Relaxed structures: Hf4TiCN4

Biaxial strain was applied to Hf4TiCN4 in the (10-10) plane. Positive strain is tensile. The atoms and the rest of the lattice relaxed, so that the only stress is the imposed one.

Hf4TiCN4 (R3m), -1.5% biaxial strain in the (10-10) plane, relaxed in PBE (VASP):
{"group": "Cm", "cell": {"a": 5.588, "b": 3.144, "c": 12.904, "beta": 98.01}, "sites": [["C", "2a", 0.296, 0, 0.892], ["Hf", "2a", 0.2036, 0, 0.6068], ["Hf", "2a", 0.3014, 0.5, 0.4015], ["Hf", "2a", 0.3989, 0, 0.2004], ["Hf", "2a", 0.4969, 0.5, 0.9916], ["N", "2a", 0.0027, 0.5, 0.5047], ["N", "2a", 0.0998, 0, 0.3003], ["N", "2a", 0.1985, 0.5, 0.0999], ["N", "2a", 0.4028, 0.5, 0.7019], ["Ti", "2a", 0.0994, 0.5, 0.8009]]}

Hf4TiCN4 (R3m), -3% biaxial strain in the (10-10) plane, relaxed in PBE (VASP):
{"group": "Cm", "cell": {"a": 5.649, "b": 3.096, "c": 12.705, "beta": 97.92}, "sites": [["C", "2a", 0.2945, 0, 0.8918], ["Hf", "2a", 0.2048, 0, 0.607], ["Hf", "2a", 0.302, 0.5, 0.4015], ["Hf", "2a", 0.398, 0, 0.2005], ["Hf", "2a", 0.4964, 0.5, 0.9916], ["N", "2a", 0.0038, 0.5, 0.5047], ["N", "2a", 0.0996, 0, 0.3003], ["N", "2a", 0.1972, 0.5, 0.0998], ["N", "2a", 0.405, 0.5, 0.7023], ["Ti", "2a", 0.0986, 0.5, 0.8005]]}

Hf4TiCN4 (R3m), -4.5% biaxial strain in the (10-10) plane, relaxed in PBE (VASP):
{"group": "Cm", "cell": {"a": 5.715, "b": 3.048, "c": 12.506, "beta": 97.87}, "sites": [["C", "2a", 0.293, 0, 0.8915], ["Hf", "2a", 0.206, 0, 0.6072], ["Hf", "2a", 0.3026, 0.5, 0.4015], ["Hf", "2a", 0.3973, 0, 0.2006], ["Hf", "2a", 0.4959, 0.5, 0.9916], ["N", "2a", 0.0049, 0.5, 0.5048], ["N", "2a", 0.0996, 0, 0.3003], ["N", "2a", 0.1959, 0.5, 0.0997], ["N", "2a", 0.4071, 0.5, 0.7026], ["Ti", "2a", 0.0979, 0.5, 0.8001]]}

Hf4TiCN4 (R3m), -4.5% biaxial strain in the (10-10) plane, other dimensions held, relaxed in PBE (VASP):
{"group": "Cm", "cell": {"a": 5.528, "b": 3.048, "c": 12.526, "beta": 98.46}, "sites": [["C", "2a", 0.2943, 0, 0.891], ["Hf", "2a", 0.2046, 0, 0.6072], ["Hf", "2a", 0.302, 0.5, 0.4018], ["Hf", "2a", 0.3982, 0, 0.2001], ["Hf", "2a", 0.4967, 0.5, 0.9918], ["N", "2a", 0.0036, 0.5, 0.5049], ["N", "2a", 0.0998, 0, 0.3004], ["N", "2a", 0.1973, 0.5, 0.0991], ["N", "2a", 0.4052, 0.5, 0.7038], ["Ti", "2a", 0.0983, 0.5, 0.8]]}
